Tetragonal Ti5In4Si from first principles

This crystal was built from Ti5In4Ga (P4/mmm) by replacing Ga by Si.

r2SCAN: meta-GGA DFT (VASP), gave the structure
HSE06: hybrid DFT (VASP), at the r2SCAN geometry
PBEsol: plane-wave DFT (VASP), relaxed for itself
MACE-MPA-0: machine-learned potential, relaxed for itself

Computing times, on virtual CPUs of a shared Intel Xeon server
Method | k-points | One run
r2SCAN (VASP) | 10×10×2 | not given
r2SCAN (GPAW) | 10×10×2 | 2.7 min on 8 CPUs
PBEsol (VASP) | 10×10×2 | not given
OFR2 (VASP) | 10×10×2 | not given
HSE06 (VASP) | 10×10×2 | not given
MACE-MPA-0 | n/a | under 1 s on 1 CPU
One run is the wall time to compute the 10-atom cell from scratch, at fixed geometry with those k-points, plus any analysis of its bands, orbitals and charges, which differs between methods. HSE06 (VASP) takes its exact exchange from every second k-point along each axis.

HSE06 tends to make a metal's bands too wide and its moments too large, so a GGA is often nearer to measurement. The density of states is a broadened average over interpolated bands, and can be 20% or more from the value at the Fermi level itself.

The crystal is tetragonal (P4/mmm). Its primitive cell in fractional coordinates:
a, b, c = 2.934, 2.934, 20.965 Å; α, β, γ = 90°, 90°, 90°
Ti 0 0 0
Ti 0 0 0.2064
Ti 0 0 0.7936
Ti 0 0 0.4183
Ti 0 0 0.5817
Si 0.5 0.5 0.5
In 0.5 0.5 0.1032
In 0.5 0.5 0.8968
In 0.5 0.5 0.3111
In 0.5 0.5 0.6889

Formation energy (eV/atom): r2SCAN gives −0.311, PBEsol gives −0.300, MACE-MPA-0 gives −0.253
Volume per atom (Å³): r2SCAN gives 18.05, PBEsol gives 17.55, MACE-MPA-0 gives 18.20
Bulk modulus (GPa): MACE-MPA-0 gives 102
Density of states at E_F (states/eV per atom): r2SCAN gives 0.66, HSE06 gives 0.37, PBEsol gives 0.78

It has no band gap in r2SCAN, and the states at the Fermi level are mainly Ti d. It has none in HSE06 either.

At 0 K, MACE-MPA-0 finds no imaginary vibration in a supercell of 40 atoms.